Relaxed structures: Hg8S6TeSe

In Hg8S6TeSe, every Hg atom was replaced by Zn or Cd. Each began in the structure of Hg8S6TeSe, and the atoms and the lattice relaxed within its symmetry.

Hg8S6TeSe (Pm), relaxed in vdW-DF3-opt1 (Quantum ESPRESSO):
{"group": "Pm", "cell": {"a": 6.978, "b": 8.506, "c": 7.378, "beta": 90.1}, "sites": [["Hg", "1a", 0.5172, 0, 0.8022], ["Hg", "1a", 0.9783, 0, 0.1604], ["Hg", "1b", 0.0158, 0.5, 0.1759], ["Hg", "1b", 0.5074, 0.5, 0.848], ["Hg", "2c", 0.0224, 0.2437, 0.6625], ["Hg", "2c", 0.5226, 0.2646, 0.3449], ["S", "1a", 0.8862, 0, 0.8226], ["S", "1b", 0.3851, 0.5, 0.1722], ["S", "2c", 0.3899, 0.2574, 0.6676], ["S", "2c", 0.8891, 0.252, 0.3364], ["Se", "1b", 0.8905, 0.5, 0.8339], ["Te", "1a", 0.3834, 0, 0.1621]]}

Hg8S6TeSe (Pm), relaxed in r2SCAN+D3(BJ)-ATM (our DFT code):
{"group": "Pm", "cell": {"a": 6.96, "b": 8.493, "c": 7.362, "beta": 90.09}, "sites": [["Hg", "1a", 0.5169, 0, 0.8033], ["Hg", "1a", 0.9788, 0, 0.1604], ["Hg", "1b", 0.0162, 0.5, 0.1761], ["Hg", "1b", 0.5069, 0.5, 0.8475], ["Hg", "2c", 0.0222, 0.244, 0.6626], ["Hg", "2c", 0.5224, 0.2639, 0.3442], ["S", "1a", 0.8864, 0, 0.8225], ["S", "1b", 0.3856, 0.5, 0.1722], ["S", "2c", 0.39, 0.2571, 0.6675], ["S", "2c", 0.8891, 0.252, 0.3363], ["Se", "1b", 0.8903, 0.5, 0.8343], ["Te", "1a", 0.3834, 0, 0.1624]]}

Hg8S6TeSe (Pm), relaxed in r2SCAN0+SOC (our DFT code):
{"group": "Pm", "cell": {"a": 6.903, "b": 8.452, "c": 7.31, "beta": 90.06}, "sites": [["Hg", "1a", 0.5171, 0, 0.8047], ["Hg", "1a", 0.981, 0, 0.1612], ["Hg", "1b", 0.0167, 0.5, 0.1766], ["Hg", "1b", 0.5059, 0.5, 0.8457], ["Hg", "2c", 0.021, 0.2443, 0.6625], ["Hg", "2c", 0.5209, 0.2639, 0.3438], ["S", "1a", 0.8873, 0, 0.8229], ["S", "1b", 0.3867, 0.5, 0.1717], ["S", "2c", 0.3901, 0.2563, 0.6677], ["S", "2c", 0.8891, 0.252, 0.3358], ["Se", "1b", 0.8905, 0.5, 0.8344], ["Te", "1a", 0.3846, 0, 0.1632]]}

Hg8S6TeSe (Pm), relaxed in LDA (CP2K):
{"group": "Pm", "cell": {"a": 6.871, "b": 8.385, "c": 7.273, "beta": 90.07}, "sites": [["Hg", "1a", 0.5183, 0, 0.8028], ["Hg", "1a", 0.9796, 0, 0.161], ["Hg", "1b", 0.0165, 0.5, 0.1771], ["Hg", "1b", 0.5071, 0.5, 0.8451], ["Hg", "2c", 0.0209, 0.2444, 0.6625], ["Hg", "2c", 0.5218, 0.2657, 0.345], ["S", "1a", 0.8871, 0, 0.8233], ["S", "1b", 0.3858, 0.5, 0.1707], ["S", "2c", 0.3895, 0.2567, 0.6676], ["S", "2c", 0.8889, 0.2519, 0.3362], ["Se", "1b", 0.8906, 0.5, 0.835], ["Te", "1a", 0.3846, 0, 0.1626]]}

Zn8S6TeSe (Pm), relaxed in r2SCAN+D3(BJ)-ATM (our DFT code):
{"group": "Pm", "cell": {"a": 6.367, "b": 7.757, "c": 6.712, "beta": 90.03}, "sites": [["S", "1a", 0.8878, 0, 0.8219], ["S", "1b", 0.3869, 0.5, 0.1705], ["S", "2c", 0.3887, 0.2559, 0.6669], ["S", "2c", 0.8877, 0.2531, 0.3367], ["Se", "1b", 0.8895, 0.5, 0.8362], ["Te", "1a", 0.3845, 0, 0.1639], ["Zn", "1a", 0.5221, 0, 0.801], ["Zn", "1a", 0.9768, 0, 0.1623], ["Zn", "1b", 0.0199, 0.5, 0.1795], ["Zn", "1b", 0.5043, 0.5, 0.8417], ["Zn", "2c", 0.0209, 0.2443, 0.6617], ["Zn", "2c", 0.5228, 0.2694, 0.3462]]}

Zn8S6TeSe (Pm), relaxed in HSE06 (our DFT code):
{"group": "Pm", "cell": {"a": 6.423, "b": 7.841, "c": 6.786, "beta": 90.02}, "sites": [["S", "1a", 0.8881, 0, 0.8224], ["S", "1b", 0.3873, 0.5, 0.1705], ["S", "2c", 0.389, 0.2556, 0.6668], ["S", "2c", 0.888, 0.253, 0.3367], ["Se", "1b", 0.8899, 0.5, 0.8361], ["Te", "1a", 0.3849, 0, 0.1639], ["Zn", "1a", 0.5219, 0, 0.8018], ["Zn", "1a", 0.977, 0, 0.1626], ["Zn", "1b", 0.0194, 0.5, 0.1791], ["Zn", "1b", 0.5041, 0.5, 0.8413], ["Zn", "2c", 0.0204, 0.2444, 0.6618], ["Zn", "2c", 0.5223, 0.269, 0.3459]]}

Zn8S6TeSe (Pm), relaxed in r2SCAN0+SOC (our DFT code):
{"group": "Pm", "cell": {"a": 6.388, "b": 7.79, "c": 6.745, "beta": 90.03}, "sites": [["S", "1a", 0.888, 0, 0.8223], ["S", "1b", 0.3872, 0.5, 0.1704], ["S", "2c", 0.3889, 0.2558, 0.6667], ["S", "2c", 0.8879, 0.2531, 0.3368], ["Se", "1b", 0.8897, 0.5, 0.8363], ["Te", "1a", 0.3846, 0, 0.1638], ["Zn", "1a", 0.522, 0, 0.8014], ["Zn", "1a", 0.9768, 0, 0.1625], ["Zn", "1b", 0.0195, 0.5, 0.1791], ["Zn", "1b", 0.5044, 0.5, 0.8414], ["Zn", "2c", 0.0205, 0.2445, 0.6619], ["Zn", "2c", 0.5225, 0.2691, 0.3459]]}

Cd8S6TeSe (Pm), relaxed in vdW-DF3-opt1 (Quantum ESPRESSO):
{"group": "Pm", "cell": {"a": 6.894, "b": 8.441, "c": 7.305, "beta": 90.05}, "sites": [["Cd", "1a", 0.5204, 0, 0.8028], ["Cd", "1a", 0.9763, 0, 0.1621], ["Cd", "1b", 0.0182, 0.5, 0.1777], ["Cd", "1b", 0.5057, 0.5, 0.8423], ["Cd", "2c", 0.0205, 0.245, 0.6625], ["Cd", "2c", 0.5217, 0.267, 0.3451], ["S", "1a", 0.8885, 0, 0.8225], ["S", "1b", 0.3868, 0.5, 0.1701], ["S", "2c", 0.3895, 0.2561, 0.6678], ["S", "2c", 0.8892, 0.2526, 0.3365], ["Se", "1b", 0.8904, 0.5, 0.8356], ["Te", "1a", 0.384, 0, 0.1632]]}

Cd8S6TeSe (Pm), relaxed in r2SCAN+D3(BJ)-ATM (our DFT code):
{"group": "Pm", "cell": {"a": 6.881, "b": 8.448, "c": 7.312, "beta": 90.05}, "sites": [["Cd", "1a", 0.5199, 0, 0.8029], ["Cd", "1a", 0.9755, 0, 0.1622], ["Cd", "1b", 0.018, 0.5, 0.1777], ["Cd", "1b", 0.5052, 0.5, 0.8421], ["Cd", "2c", 0.0201, 0.2452, 0.6627], ["Cd", "2c", 0.5214, 0.2668, 0.3449], ["S", "1a", 0.8888, 0, 0.8225], ["S", "1b", 0.3874, 0.5, 0.1701], ["S", "2c", 0.3899, 0.2561, 0.6676], ["S", "2c", 0.8896, 0.2527, 0.3366], ["Se", "1b", 0.8908, 0.5, 0.8358], ["Te", "1a", 0.3844, 0, 0.1632]]}

Cd8S6TeSe (Pm), relaxed in HSE06 (our DFT code):
{"group": "Pm", "cell": {"a": 6.914, "b": 8.495, "c": 7.355, "beta": 90.04}, "sites": [["Cd", "1a", 0.5201, 0, 0.804], ["Cd", "1a", 0.977, 0, 0.1626], ["Cd", "1b", 0.0178, 0.5, 0.1776], ["Cd", "1b", 0.5046, 0.5, 0.8413], ["Cd", "2c", 0.0195, 0.2451, 0.6627], ["Cd", "2c", 0.521, 0.2667, 0.3446], ["S", "1a", 0.8891, 0, 0.8232], ["S", "1b", 0.3878, 0.5, 0.1699], ["S", "2c", 0.3899, 0.2556, 0.6672], ["S", "2c", 0.8895, 0.2526, 0.3365], ["Se", "1b", 0.8908, 0.5, 0.8358], ["Te", "1a", 0.3851, 0, 0.1634]]}

Cd8S6TeSe (Pm), relaxed in r2SCAN0+SOC (our DFT code):
{"group": "Pm", "cell": {"a": 6.88, "b": 8.452, "c": 7.32, "beta": 90.04}, "sites": [["Cd", "1a", 0.5199, 0, 0.8034], ["Cd", "1a", 0.9763, 0, 0.1625], ["Cd", "1b", 0.0178, 0.5, 0.1776], ["Cd", "1b", 0.5049, 0.5, 0.8416], ["Cd", "2c", 0.0197, 0.2452, 0.6629], ["Cd", "2c", 0.5211, 0.2667, 0.3447], ["S", "1a", 0.889, 0, 0.823], ["S", "1b", 0.3877, 0.5, 0.1699], ["S", "2c", 0.39, 0.2559, 0.6672], ["S", "2c", 0.8896, 0.2527, 0.3367], ["Se", "1b", 0.8908, 0.5, 0.8359], ["Te", "1a", 0.3849, 0, 0.1632]]}

Cd8S6TeSe (Pm), relaxed in LDA (CP2K):
{"group": "Pm", "cell": {"a": 6.827, "b": 8.357, "c": 7.232, "beta": 90.04}, "sites": [["Cd", "1a", 0.5203, 0, 0.804], ["Cd", "1a", 0.9782, 0, 0.1626], ["Cd", "1b", 0.0179, 0.5, 0.1768], ["Cd", "1b", 0.5067, 0.5, 0.8417], ["Cd", "2c", 0.02, 0.2453, 0.6628], ["Cd", "2c", 0.5212, 0.2666, 0.3448], ["S", "1a", 0.8885, 0, 0.8233], ["S", "1b", 0.3869, 0.5, 0.1696], ["S", "2c", 0.3894, 0.2559, 0.6678], ["S", "2c", 0.8889, 0.2526, 0.3363], ["Se", "1b", 0.8905, 0.5, 0.8353], ["Te", "1a", 0.3843, 0, 0.1635]]}

Cd8S6TeSe (Pm), held on the lattice of Hg8S6TeSe, relaxed in r2SCAN+D3(BJ)-ATM (our DFT code):
{"group": "Pm", "cell": {"a": 6.96, "b": 8.493, "c": 7.362, "beta": 90.09}, "sites": [["Cd", "1a", 0.5206, 0, 0.8034], ["Cd", "1a", 0.9772, 0, 0.1625], ["Cd", "1b", 0.0186, 0.5, 0.1777], ["Cd", "1b", 0.5053, 0.5, 0.8417], ["Cd", "2c", 0.0204, 0.2452, 0.6628], ["Cd", "2c", 0.5219, 0.2668, 0.3448], ["S", "1a", 0.8883, 0, 0.8228], ["S", "1b", 0.3871, 0.5, 0.1699], ["S", "2c", 0.3893, 0.2558, 0.667], ["S", "2c", 0.8888, 0.2528, 0.3368], ["Se", "1b", 0.89, 0.5, 0.8361], ["Te", "1a", 0.3842, 0, 0.1631]]}

Cd8S6TeSe (Pm), held on the lattice of Hg8S6TeSe, relaxed in HSE06 (our DFT code):
{"group": "Pm", "cell": {"a": 6.964, "b": 8.537, "c": 7.382, "beta": 90.04}, "sites": [["Cd", "1a", 0.5204, 0, 0.8043], ["Cd", "1a", 0.9779, 0, 0.1628], ["Cd", "1b", 0.018, 0.5, 0.1776], ["Cd", "1b", 0.5047, 0.5, 0.841], ["Cd", "2c", 0.0197, 0.2451, 0.6627], ["Cd", "2c", 0.5212, 0.2667, 0.3445], ["S", "1a", 0.8888, 0, 0.8231], ["S", "1b", 0.3876, 0.5, 0.1701], ["S", "2c", 0.3896, 0.2554, 0.6672], ["S", "2c", 0.889, 0.2527, 0.3364], ["Se", "1b", 0.8904, 0.5, 0.8356], ["Te", "1a", 0.3851, 0, 0.1637]]}

Cd8S6TeSe (Pm), held on the lattice of Hg8S6TeSe, relaxed in r2SCAN0+SOC (our DFT code):
{"group": "Pm", "cell": {"a": 6.903, "b": 8.453, "c": 7.31, "beta": 90.07}, "sites": [["Cd", "1a", 0.5203, 0, 0.8035], ["Cd", "1a", 0.9767, 0, 0.1626], ["Cd", "1b", 0.0182, 0.5, 0.1776], ["Cd", "1b", 0.5053, 0.5, 0.8416], ["Cd", "2c", 0.0201, 0.2452, 0.6629], ["Cd", "2c", 0.5216, 0.2667, 0.3446], ["S", "1a", 0.8886, 0, 0.8227], ["S", "1b", 0.3873, 0.5, 0.1701], ["S", "2c", 0.3896, 0.2558, 0.6674], ["S", "2c", 0.8892, 0.2527, 0.3365], ["Se", "1b", 0.8903, 0.5, 0.8357], ["Te", "1a", 0.3843, 0, 0.1634]]}
